Relaxed structures: VCr

Films of VCr were cut with (001), (010) or (110) faces. Each has the bulk's composition, and bare surfaces. Indices refer to the conventional cell of the ordered crystal (Imma). On the cubic axes of the simpler crystal in which V and Cr aren't told apart, (001) is of the type {110}, (010) is of the type {110} and (110) is of the type {211}. The in-plane lattice was held at the bulk's, and all atoms relaxed.

The (001) surface of VCr (Imma), 8.3 Å film, relaxed in r2SCAN (VASP):
8
Lattice="4.0218 0 0 0 2.893 0 0 0 19.2777" pbc="T T F"
V 1.005 0 6.482
Cr 3.016 1.447 6.669
Cr 3.016 0 8.563
V 1.005 1.447 8.622
Cr 1.005 0 10.714
V 3.016 1.447 10.656
Cr 1.005 1.447 12.609
V 3.016 0 12.796

The (001) surface of VCr (Imma), 8.3 Å film, relaxed in PBEsol (Quantum ESPRESSO):
8
Lattice="4.0199 0 0 0 2.873 0 0 0 19.2777" pbc="T T F"
V 1.005 0 6.521
Cr 3.015 1.437 6.689
Cr 3.015 0 8.582
V 1.005 1.437 8.626
Cr 1.005 0 10.696
V 3.015 1.437 10.652
Cr 1.005 1.437 12.588
V 3.015 0 12.757

The (010) surface of VCr (Imma), 8.1 Å film, relaxed in r2SCAN (VASP):
16
Lattice="8.359 0 0 0 2.893 0 0 0 19.0489" pbc="T T F"
Cr 3.015 0 6.62
V 7.406 0 6.557
Cr 1.165 1.447 6.62
V 5.132 1.447 6.557
Cr 5.244 0 8.445
Cr 7.294 1.447 8.445
V 1.03 0 8.559
V 3.15 1.447 8.559
V 7.329 0 10.489
V 5.209 1.447 10.489
Cr 3.115 0 10.604
Cr 1.065 1.447 10.604
Cr 5.344 0 12.429
Cr 7.194 1.447 12.429
V 0.953 0 12.492
V 3.227 1.447 12.492

The (010) surface of VCr (Imma), 8.1 Å film, relaxed in PBEsol (Quantum ESPRESSO):
16
Lattice="8.2632 0 0 0 2.873 0 0 0 19.0489" pbc="T T F"
Cr 3.001 0 6.62
V 7.318 0 6.558
Cr 1.131 1.437 6.62
V 5.077 1.437 6.558
Cr 5.177 0 8.449
Cr 7.218 1.437 8.449
V 1.022 0 8.559
V 3.11 1.437 8.559
V 7.241 0 10.49
V 5.153 1.437 10.49
Cr 3.087 0 10.6
Cr 1.045 1.437 10.6
Cr 5.262 0 12.429
Cr 7.132 1.437 12.429
V 0.945 0 12.491
V 3.187 1.437 12.491

The (110) surface of VCr (Imma), 9.4 Å film, relaxed in r2SCAN (VASP):
16
Lattice="4.8584 -0.0226 0 -2.3126 4.2727 0 0 0 21.2007" pbc="T T F"
V 1.222 3.935 6.628
Cr -0.114 1.975 6.67
V 2.123 1.589 7.64
Cr -1.359 3.678 7.675
V -0.422 1.247 8.807
Cr 0.792 3.414 8.829
Cr 1.809 0.883 10.009
V 3 3.053 10.024
Cr 3.942 0.583 11.192
V 0.438 2.686 11.177
V 1.314 0.242 12.394
Cr 2.646 2.325 12.372
Cr -0.061 2.083 13.526
V 1.315 4.15 13.56
Cr -1.307 3.787 14.53
V 2.215 1.804 14.572

The (110) surface of VCr (Imma), 9.4 Å film, relaxed in PBEsol (Quantum ESPRESSO):
16
Lattice="4.8139 -0.0037 0 -2.2749 4.2424 0 0 0 21.2007" pbc="T T F"
V 1.22 3.943 6.646
Cr -0.095 1.945 6.699
V 2.121 1.599 7.65
Cr -1.343 3.679 7.685
V -0.421 1.249 8.819
Cr 0.805 3.401 8.836
Cr 1.786 0.892 10.015
V 2.991 3.046 10.029
Cr 3.918 0.589 11.186
V 0.438 2.678 11.172
V 1.31 0.236 12.382
Cr 2.623 2.323 12.364
Cr -0.043 2.048 13.516
V 1.307 4.125 13.551
Cr -1.29 3.782 14.502
V 2.208 1.781 14.555
